Relaxed structures: Fe

In pure Fe, a fraction x of the Fe atoms was replaced by Ni. Every composition used one cell of 4 atoms, and the atoms and the lattice relaxed.

Fe3Ni (Fm-3m), spin-polarized, relaxed in WC (SIESTA):
{"group": "Fm-3m", "cell": {"a": 5.648}, "sites": [["Fe", "4b", 0, 0, 0.5], ["Fe", "8c", 0.25, 0.25, 0.25], ["Ni", "4a", 0, 0, 0]]}

FeNi3 (Fm-3m), spin-polarized, unstable to distortion according to a learned potential, relaxed in PBEsol (VASP):
{"group": "Fm-3m", "cell": {"a": 5.549}, "sites": [["Fe", "4b", 0, 0, 0.5], ["Ni", "4a", 0, 0, 0], ["Ni", "8c", 0.25, 0.25, 0.25]]}

FeNi3 (Fm-3m), spin-polarized, unstable to distortion according to a learned potential, relaxed in LDA (GPAW):
{"group": "Fm-3m", "cell": {"a": 5.486}, "sites": [["Fe", "4b", 0, 0, 0.5], ["Ni", "4a", 0, 0, 0], ["Ni", "8c", 0.25, 0.25, 0.25]]}

FeNi3 (Fm-3m), spin-polarized, unstable to distortion according to a learned potential, relaxed in WC (SIESTA):
{"group": "Fm-3m", "cell": {"a": 5.568}, "sites": [["Fe", "4b", 0, 0, 0.5], ["Ni", "4a", 0, 0, 0], ["Ni", "8c", 0.25, 0.25, 0.25]]}

Ni (Im-3m), spin-polarized, relaxed in r2SCAN (VASP):
{"group": "Im-3m", "cell": {"a": 2.766}, "sites": [["Ni", "2a", 0, 0, 0]]}

Ni (Im-3m), spin-polarized, relaxed in WC (SIESTA):
{"group": "Im-3m", "cell": {"a": 2.767}, "sites": [["Ni", "2a", 0, 0, 0]]}
